Relaxed structures: In4Te2SeS

In a sheet of In4Te2SeS, every In atom was replaced by Al or Ga. Each began in the structure of In4Te2SeS, and the atoms and the in-plane lattice relaxed within its symmetry.

A sheet of In4Te2SeS, relaxed in LDA (GPAW):
8
Lattice="4.0498 0 0 0 6.9657 0 0 0 18.7587" pbc="T T F"
Te 2.025 3.243 6.531
S 0 6.731 6.941
In 0 2.033 8.006
In 2.025 5.626 7.992
In 0 2.116 10.731
In 2.025 5.563 10.721
Se 2.025 3.259 11.943
Te 0 6.73 12.214

A sheet of Al4Te2SeS, relaxed in LDA (GPAW):
8
Lattice="3.8222 0 0 0 6.5669 0 0 0 18.3478" pbc="T T F"
Te 1.911 3.059 6.539
S 0 6.34 6.937
Al 0 1.875 7.896
Al 1.911 5.343 7.884
Al 0 2.002 10.441
Al 1.911 5.241 10.436
Se 1.911 3.075 11.528
Te 0 6.345 11.839

A sheet of Ga4Te2SeS, relaxed in LDA (GPAW):
8
Lattice="3.8349 0 0 0 6.5849 0 0 0 18.1925" pbc="T T F"
Te 1.917 3.063 6.544
S 0 6.364 6.911
Ga 0 1.904 7.888
Ga 1.917 5.334 7.883
Ga 0 2.004 10.293
Ga 1.917 5.258 10.293
Se 1.917 3.083 11.399
Te 0 6.361 11.664
